Relaxed structures: V3Al

In V3Al, one Al atom in 8 was replaced by Cr, Mo or Ru. All runs used one cell of 32 atoms, in which the atoms and the lattice relaxed.

Cr substituting for Al in V3Al (Pm-3n), 1 in 8, spin-polarized, relaxed in r2SCAN:
{"group": "Im-3", "cell": {"a": 9.552}, "sites": [["Al", "6b", 0, 0, 0.5], ["Al", "8c", 0.25, 0.25, 0.25], ["Cr", "2a", 0, 0, 0], ["V", "24g", 0, 0.1225, 0.2465], ["V", "24g", 0, 0.3769, 0.2493]]}

Cr substituting for Al in V3Al (Pm-3n), 1 in 8, spin-polarized, relaxed in PBEsol:
{"group": "Im-3", "cell": {"a": 9.474}, "sites": [["Al", "6b", 0, 0, 0.5], ["Al", "8c", 0.25, 0.25, 0.25], ["Cr", "2a", 0, 0, 0], ["V", "24g", 0, 0.1235, 0.2448], ["V", "24g", 0, 0.3771, 0.2489]]}

Mo substituting for Al in V3Al (Pm-3n), 1 in 8, spin-polarized, relaxed in r2SCAN:
{"group": "Im-3", "cell": {"a": 9.573}, "sites": [["Al", "6b", 0, 0, 0.5], ["Al", "8c", 0.25, 0.25, 0.25], ["Mo", "2a", 0, 0, 0], ["V", "24g", 0, 0.1249, 0.2505], ["V", "24g", 0, 0.3771, 0.2489]]}

Mo substituting for Al in V3Al (Pm-3n), 1 in 8, spin-polarized, relaxed in PBEsol:
{"group": "Im-3", "cell": {"a": 9.506}, "sites": [["Al", "6b", 0, 0, 0.5], ["Al", "8c", 0.25, 0.25, 0.25], ["Mo", "2a", 0, 0, 0], ["V", "24g", 0, 0.1251, 0.2504], ["V", "24g", 0, 0.3767, 0.2489]]}

Ru substituting for Al in V3Al (Pm-3n), 1 in 8, spin-polarized, relaxed in r2SCAN:
{"group": "Im-3", "cell": {"a": 9.551}, "sites": [["Al", "6b", 0, 0, 0.5], ["Al", "8c", 0.25, 0.25, 0.25], ["Ru", "2a", 0, 0, 0], ["V", "24g", 0, 0.1236, 0.249], ["V", "24g", 0, 0.3752, 0.2482]]}

Ru substituting for Al in V3Al (Pm-3n), 1 in 8, spin-polarized, relaxed in PBEsol:
{"group": "Im-3", "cell": {"a": 9.487}, "sites": [["Al", "6b", 0, 0, 0.5], ["Al", "8c", 0.25, 0.25, 0.25], ["Ru", "2a", 0, 0, 0], ["V", "24g", 0, 0.1238, 0.2489], ["V", "24g", 0, 0.3746, 0.2487]]}
